Relaxed structures: Ti3PtSi4

Biaxial strain was applied to Ti3PtSi4 in the (001) plane. Positive strain is tensile. Indices refer to the conventional cell of the ordered crystal (Pm). The atoms and the rest of the lattice relaxed, so that the only stress is the imposed one.

Ti3PtSi4 (Pm), -1% biaxial strain in the (001) plane, relaxed in PBEsol (VASP):
{"group": "Pm", "cell": {"a": 4.874, "b": 3.678, "c": 6.424, "beta": 91.27}, "sites": [["Pt", "1b", 0.119, 0.5, 0.8433], ["Si", "1a", 0.148, 0, 0.5541], ["Si", "1a", 0.3497, 0, 0.0363], ["Si", "1b", 0.6452, 0.5, 0.9487], ["Si", "1b", 0.856, 0.5, 0.4504], ["Ti", "1a", 0.642, 0, 0.6743], ["Ti", "1a", 0.8622, 0, 0.1808], ["Ti", "1b", 0.3779, 0.5, 0.3121]]}

Ti3PtSi4 (Pm), +1% biaxial strain in the (001) plane, relaxed in PBEsol (VASP):
{"group": "Pm", "cell": {"a": 4.973, "b": 3.752, "c": 6.246, "beta": 92.1}, "sites": [["Pt", "1b", 0.1128, 0.5, 0.8439], ["Si", "1a", 0.1501, 0, 0.5568], ["Si", "1a", 0.3489, 0, 0.0348], ["Si", "1b", 0.6416, 0.5, 0.948], ["Si", "1b", 0.8602, 0.5, 0.4502], ["Ti", "1a", 0.6468, 0, 0.6735], ["Ti", "1a", 0.8618, 0, 0.1758], ["Ti", "1b", 0.378, 0.5, 0.317]]}

Ti3PtSi4 (Pm), +2% biaxial strain in the (001) plane, relaxed in PBEsol (VASP):
{"group": "Pm", "cell": {"a": 5.022, "b": 3.789, "c": 6.164, "beta": 92.75}, "sites": [["Pt", "1b", 0.1081, 0.5, 0.8453], ["Si", "1a", 0.1529, 0, 0.559], ["Si", "1a", 0.3479, 0, 0.0329], ["Si", "1b", 0.6388, 0.5, 0.9476], ["Si", "1b", 0.8625, 0.5, 0.4501], ["Ti", "1a", 0.6516, 0, 0.6734], ["Ti", "1a", 0.8611, 0, 0.1735], ["Ti", "1b", 0.3771, 0.5, 0.3182]]}

Ti3PtSi4 (Pm), +2% biaxial strain in the (001) plane, other dimensions held, relaxed in PBEsol (VASP):
{"group": "Pm", "cell": {"a": 5.022, "b": 3.789, "c": 6.333, "beta": 91.66}, "sites": [["Pt", "1b", 0.1142, 0.5, 0.8462], ["Si", "1a", 0.1486, 0, 0.5587], ["Si", "1a", 0.3483, 0, 0.0338], ["Si", "1b", 0.6434, 0.5, 0.9472], ["Si", "1b", 0.8601, 0.5, 0.4495], ["Ti", "1a", 0.6462, 0, 0.6732], ["Ti", "1a", 0.8602, 0, 0.176], ["Ti", "1b", 0.379, 0.5, 0.3155]]}
